Crystal record: Hf4Ag3PdCu4 (I4mm)

Hf4Ag3PdCu4 was derived from HfPdCu (P4/mmm) by replacing 75% of the Pd by Ag in an ordered pattern.

The DFT code relaxed the cell in PBEsol, with the DFT code's soft PAW datasets, plane waves to 420 eV, Gaussian smearing of 0.1 eV. A copy was also relaxed with the hybrid HSE06 and the machine-learned potential MACE-MPA-0.

Computing times, on virtual CPUs of a shared AMD EPYC server
Method | k-points | One run
PBEsol | 7×7×7 | 1.8 min on 1 CPU
r2SCAN | 7×7×7 | 96 s on 1 CPU
HSE06 | 7×7×7 | 92 s on 16 CPUs
MACE-MPA-0 | n/a | under 1 s on 1 CPU
One run is the wall time to compute the 12-atom cell from scratch, at fixed geometry with those k-points, plus any analysis of its bands, orbitals and charges, which differs between methods.

HSE06 tends to make a metal's bands too wide and its moments too large, so a GGA is often nearer to measurement. The density of states is a broadened average over interpolated bands, and can be 20% or more from the value at the Fermi level itself.

data_Hf4Ag3PdCu4
_symmetry_space_group_name_H-M 'I4mm'
_symmetry_Int_Tables_number 107
_cell_length_a 4.762
_cell_length_b 4.762
_cell_length_c 17.074
_cell_angle_alpha 90
_cell_angle_beta 90
_cell_angle_gamma 90
loop_
_atom_site_label
_atom_site_fract_x
_atom_site_fract_y
_atom_site_fract_z
Cu1 0 0.5 0.0817
Cu2 0 0.5 0.4179
Ag1 0 0 0.1605
Ag2 0 0 0.6594
Pd1 0 0 0.3361
Ag3 0 0 0.8418
Hf1 0 0 0.0008
Hf2 0 0 0.4967
Hf3 0 0.5 0.2527

Formation energy (eV/atom): PBEsol gives −0.188, HSE06 gives −0.161, MACE-MPA-0 gives −0.178
Volume per atom (Å³): PBEsol gives 16.14, HSE06 gives 16.73, MACE-MPA-0 gives 16.82
Bulk modulus (GPa): PBEsol gives 150, MACE-MPA-0 gives 128
Density of states within 0.4 eV of E_F (states/eV per atom): PBEsol gives 0.45, HSE06 gives 0.33
Shear modulus (GPa): PBEsol gives 41, MACE-MPA-0 gives 43

It has no band gap in PBEsol, and the states at the Fermi level are mainly Hf d. It has none in HSE06 either.

At 0 K, PBEsol finds no imaginary vibration at the zone centre. Its PBEsol energy of mixing from HfPdCu and HfAgCu in the P4/mmm structure is −8 meV/atom.